Crystal record: Co5Pd3Si2Ge2 (Pmm2)

This crystal was modelled from Co5Ni3Si2Ge2 (Pmm2; itself made from Co2Ge by substitution) by replacing Ni by Pd.

How was it computed?
Structure relaxed by PBE in our DFT code. Relaxed separately: the machine-learned potential PET-OMat-S.

Computing times, on virtual CPUs of a shared Intel Xeon (Granite Rapids) server
Method | k-points | One run
PBE (our DFT code) | 9×7×5 | 89 s on 16 CPUs
r2SCAN (VASP) | 9×7×5 | not given
PET-OMat-S | n/a | under 1 s on 1 CPU
One run is the wall time to compute the 12-atom cell from scratch, at fixed geometry with those k-points, plus any analysis of its bands, orbitals and charges, which differs between methods.

A machine-learned potential finds that this structure, once disturbed, distorts and gains at least 76 meV per atom. The density of states is a broadened average over interpolated bands, and can be 20% or more from the value at the Fermi level itself. Bulk Co5Pd3Si2Ge2 was computed with parallel spins. At its relaxed geometry under PBE, the lower of two antiparallel starts ends within 15 meV per magnetic atom, so the true order is left open.

Where are the atoms?
data_Co5Pd3Si2Ge2
_symmetry_space_group_name_H-M 'Pmm2'
_symmetry_Int_Tables_number 25
_cell_length_a 3.967
_cell_length_b 5.258
_cell_length_c 7.268
_cell_angle_alpha 90
_cell_angle_beta 90
_cell_angle_gamma 90
loop_
_atom_site_label
_atom_site_fract_x
_atom_site_fract_y
_atom_site_fract_z
Si1 0 0 0.6864
Si2 0.5 0.5 0.8539
Co1 0 0.2574 0.9844
Co2 0.5 0.5 0.1641
Co3 0.5 0 0.824
Co4 0 0.5 0.6847
Pd1 0 0 0.3258
Pd2 0.5 0.2535 0.5169
Ge1 0.5 0 0.129
Ge2 0 0.5 0.3294

What is known of its stability?
At 0 K, PET-OMat-S finds it unstable, with imaginary vibration at the zone centre (down to 94i cm⁻¹).

What does the calculation predict?
Property | Method and value
Formation energy (eV/atom) | PBE gives −0.258, PET-OMat-S gives −0.268
Spin moment per atom (μB) | PBE gives 0.14
Volume per atom (Å³) | PBE gives 12.63, PET-OMat-S gives 12.63
Density of states within 0.4 eV of E_F (states/eV per atom) | PBE gives 0.79

It has no band gap in PBE, and the states at the Fermi level are mainly Co d. Local-orbital PBE in the program CP2K has no result, as it didn't converge within the allowed steps. r2SCAN in our DFT code has no result, as it didn't converge within the allowed steps.